Relaxed structures: SrY2O4

In SrY2O4, one Sr atom in 4 was replaced by Na, Ca or Ba. All runs used one cell of 28 atoms, in which the atoms and the lattice relaxed.

Na substituting for Sr in SrY2O4 (Cmcm), 1 in 4, spin-polarized, relaxed in r2SCAN:
28
Lattice="-1.6808 5.594 0 6.7251 0.0007 0 -3.3626 -0.0003 -11.0066" pbc="T T T"
Y -3.367 4.073 -10.152
Y 0.011 4.155 -10.214
O -1.642 2.669 -9.832
O 1.646 2.661 -9.835
Na 3.363 1.136 -8.255
Sr -0.003 1.291 -8.255
O -3.36 5.109 -8.255
O -0.006 5.084 -8.255
O -1.642 2.669 -6.678
O 1.646 2.661 -6.674
Y 3.358 4.074 -6.358
Y 0.011 4.155 -6.296
O 0 0.009 -5.497
O 1.682 5.551 -5.395
Y -1.689 1.461 -4.735
Y 1.687 1.485 -4.715
O -0.007 2.958 -4.28
O 3.367 2.95 -4.306
O 5.045 0.525 -2.755
Sr 1.682 4.35 -2.771
O 1.682 0.525 -2.748
Sr -1.68 4.35 -2.732
O 0.004 2.95 -1.198
O 3.356 2.959 -1.223
Y 1.673 1.462 -0.769
Y 5.049 1.485 -0.788
O -1.68 5.551 -0.108
O 3.362 0.01 -0.007

Na substituting for Sr in SrY2O4 (Cmcm), 1 in 4, spin-polarized, relaxed in PBEsol:
28
Lattice="-1.669 5.5584 0 6.6815 0.0016 0 -3.3407 -0.0008 -10.9359" pbc="T T T"
Y 0.01 4.123 -10.158
Y -3.344 4.047 -10.097
O 1.637 2.645 -9.771
O -1.634 2.652 -9.769
Na 3.339 1.15 -8.202
Sr -0.003 1.285 -8.202
O -3.334 5.079 -8.202
O -0.012 5.054 -8.202
O 1.637 2.645 -6.633
O -1.634 2.652 -6.635
Y 3.338 4.049 -6.307
Y 0.01 4.123 -6.246
O -0.003 0.008 -5.458
O 1.672 5.514 -5.355
Y -1.669 1.456 -4.702
Y 1.682 1.476 -4.683
O 3.345 2.932 -4.276
O -0.004 2.938 -4.248
Sr 1.669 4.325 -2.757
O 1.664 0.514 -2.731
O 5.005 0.515 -2.737
Sr -1.671 4.324 -2.711
O 0.005 2.931 -1.192
O 3.336 2.938 -1.22
Y 1.672 1.456 -0.766
Y 5.022 1.477 -0.785
O -1.669 5.513 -0.113
O 3.338 0.009 -0.01

Ca substituting for Sr in SrY2O4 (Cmcm), 1 in 4, relaxed in r2SCAN:
28
Lattice="-1.674 5.5544 0 6.6994 0.001 0 -3.3497 -0.0005 -11.0449" pbc="T T T"
O -1.669 5.551 -11.018
Y -3.356 4.067 -10.212
Y 0.007 4.078 -10.227
O -1.691 2.613 -9.804
O 1.694 2.596 -9.811
Ca 3.344 1.214 -8.284
Sr 0.001 1.26 -8.284
O -3.424 5.137 -8.284
O 0.073 5.114 -8.284
O -1.691 2.613 -6.763
O 1.694 2.596 -6.756
Y 3.344 4.068 -6.356
Y 0.007 4.078 -6.34
O 1.671 5.537 -5.505
O -1.669 5.551 -5.55
Y -1.678 1.472 -4.738
Y 1.679 1.472 -4.729
O -0.001 2.939 -4.34
O 3.352 2.942 -4.332
O 1.675 0.511 -2.756
O 5.025 0.511 -2.766
Sr -1.674 4.296 -2.753
Sr 1.676 4.297 -2.769
O 0.002 2.941 -1.19
O 3.349 2.94 -1.182
Y 1.672 1.472 -0.784
Y 5.029 1.473 -0.793
O 5.02 5.537 -0.017

Ca substituting for Sr in SrY2O4 (Cmcm), 1 in 4, relaxed in PBEsol:
28
Lattice="-1.6641 5.5215 0 6.6596 0.001 0 -3.3298 -0.0005 -10.9629" pbc="T T T"
O -1.659 5.519 -10.936
Y 0.007 4.054 -10.153
Y -3.335 4.042 -10.137
O -1.679 2.601 -9.729
O 1.682 2.584 -9.736
Sr 0.001 1.25 -8.222
Ca 3.324 1.202 -8.222
O -3.404 5.113 -8.222
O 0.072 5.092 -8.222
O -1.679 2.601 -6.716
O 1.682 2.584 -6.709
Y 3.324 4.043 -6.307
Y 0.007 4.054 -6.291
O -1.659 5.519 -5.509
O 1.661 5.504 -5.463
Y -1.668 1.463 -4.704
Y 1.669 1.464 -4.695
O -0.001 2.919 -4.303
O 3.332 2.922 -4.297
O 1.665 0.499 -2.736
O 4.995 0.499 -2.746
Sr -1.664 4.274 -2.732
Sr 1.666 4.275 -2.749
O 0.002 2.921 -1.184
O 3.329 2.92 -1.178
Y 1.662 1.464 -0.777
Y 4.998 1.464 -0.786
O 4.991 5.505 -0.018

Ba substituting for Sr in SrY2O4 (Cmcm), 1 in 4, relaxed in r2SCAN:
28
Lattice="-1.6908 5.5944 0 6.7636 0.0002 0 -3.3818 -0.0001 -11.1798" pbc="T T T"
Y -3.375 4.109 -10.404
Y -0.007 4.106 -10.394
O -1.662 2.647 -10.028
O 1.663 2.662 -10.016
Sr -0.004 1.25 -8.385
Ba 3.386 1.281 -8.385
O -3.32 4.986 -8.385
O -0.064 5.017 -8.385
O 1.663 2.662 -6.754
O -1.662 2.647 -6.742
Y -0.007 4.106 -6.376
Y 3.388 4.109 -6.366
O -0.008 0.008 -5.568
O 3.39 0.007 -5.578
Y -1.686 1.498 -4.752
Y 1.686 1.499 -4.762
O 3.38 2.956 -4.367
O 0.002 2.96 -4.348
O 1.691 0.506 -2.801
O 5.073 0.506 -2.788
Sr -1.691 4.342 -2.792
Sr 1.691 4.342 -2.798
O -0.002 2.955 -1.223
O 3.384 2.961 -1.242
Y 1.696 1.498 -0.838
Y 5.068 1.499 -0.828
O 0.008 0.007 -0.012
O 3.374 0.008 -0.022

Ba substituting for Sr in SrY2O4 (Cmcm), 1 in 4, relaxed in PBEsol:
28
Lattice="-1.6798 5.5591 0 6.7196 0.0001 0 -3.3598 -0.0001 -11.0931" pbc="T T T"
Y -3.354 4.084 -10.324
Y -0.006 4.08 -10.314
O -1.654 2.632 -9.944
O 1.654 2.646 -9.933
Sr -0.004 1.24 -8.32
Ba 3.364 1.271 -8.32
O -3.299 4.967 -8.32
O -0.062 4.996 -8.32
O -1.654 2.632 -6.696
O 1.654 2.646 -6.707
Y -0.006 4.08 -6.325
Y 3.366 4.084 -6.316
O -0.008 0.007 -5.525
O 3.368 0.008 -5.538
Y -1.675 1.488 -4.718
Y 1.675 1.489 -4.727
O 0.002 2.939 -4.312
O 3.358 2.935 -4.329
O 1.68 0.493 -2.78
O 5.04 0.493 -2.767
Sr -1.68 4.317 -2.772
Sr 1.68 4.317 -2.775
O -0.002 2.934 -1.217
O 3.362 2.939 -1.235
Y 1.684 1.488 -0.829
Y 5.035 1.489 -0.819
O 0.008 0.008 -0.009
O 3.352 0.007 -0.022
